Crystal record: In2ZrBr2I4 (C2/m)

The starting structure is a calculated one from the Alexandria database (agm004565441).

How was it computed?
We optimised the atoms and lattice with plane-wave HSE06 in VASP, keeping the symmetry. We then ran OFR2 (VASP) on the result. For comparison we relaxed it with r2SCAN (VASP).

Computing times, on virtual CPUs of a shared Intel Xeon server
Method | k-points | One run
HSE06 (VASP) | 2×2×2 | 5.9 min on 12 CPUs
r2SCAN (VASP) | 4×4×4 | 4.8 min on 4 CPUs
OFR2 (VASP) | 4×4×4 | 6.8 min on 2 CPUs
revTPSS (VASP) | 4×4×4 | 8.4 min on 2 CPUs
r2SCAN0 (VASP) | 2×2×2 | 3.8 min on 12 CPUs
One run is the wall time to compute the 9-atom cell from scratch, at fixed geometry with those k-points, plus any analysis of its bands, orbitals and charges, which differs between methods. Semilocal runs correct the energies, forces and stresses of HSE06 (VASP) for a coarse k-mesh, and a single run's time leaves them out.

A machine-learned potential finds that this structure, once disturbed, distorts and gains at least 19 meV per atom. Spin-orbit coupling is left out of the properties listed below, though the crystal holds I. The formation energy's elemental references include the Br2 molecule and the I2 molecule. OFR2 is an orbital-free form of r2SCAN, made for metals, which takes the density's Laplacian in place of the kinetic energy density. OFR2 typically makes a semiconductor's gap 1.0 eV too narrow. The HSE06 k-mesh is coarse, which can put its gap about 0.05 eV off.

What does the calculation predict?
Property | HSE06 | r2SCAN | OFR2
Band gap (eV) | 2.42 | 1.85 | 1.77
Formation energy (eV/atom) | −1.039 | −1.132 | n/a
Volume per atom (Å³) | 40.51 | 38.84 | n/a
Harmonic-mean electron mass (m_e) | 1.135 | 1.171 | n/a

In HSE06 the gap is indirect; the conduction edge is mainly Zr d. r2SCAN0 typically makes a semiconductor's gap 0.7 eV too wide. The hybrid r2SCAN0 in the program VASP disagrees on the band gap, giving 3.33 eV. PBEsol in the program VASP disagrees on the volume per atom, giving 35.80 Å³. The machine-learned potential MACE-MPA-0 has no result, as it relaxes the parent to another structure.

Where are the atoms?
The crystal is monoclinic (C2/m). Its primitive cell in POSCAR format:
In2ZrBr2I4
1.0
6.7882 -4.082 -0.7748
6.7882 4.082 -0.7748
-4.1066 0 7.048
Br Zr In I
2 1 2 4
Direct
0.2271 0.2271 0.3149
0.7729 0.7729 0.6851
0 0 0
0.2391 0.2391 0.7686
0.7609 0.7609 0.2314
0.8032 0.298 0.8085
0.1968 0.702 0.1915
0.702 0.1968 0.1915
0.298 0.8032 0.8085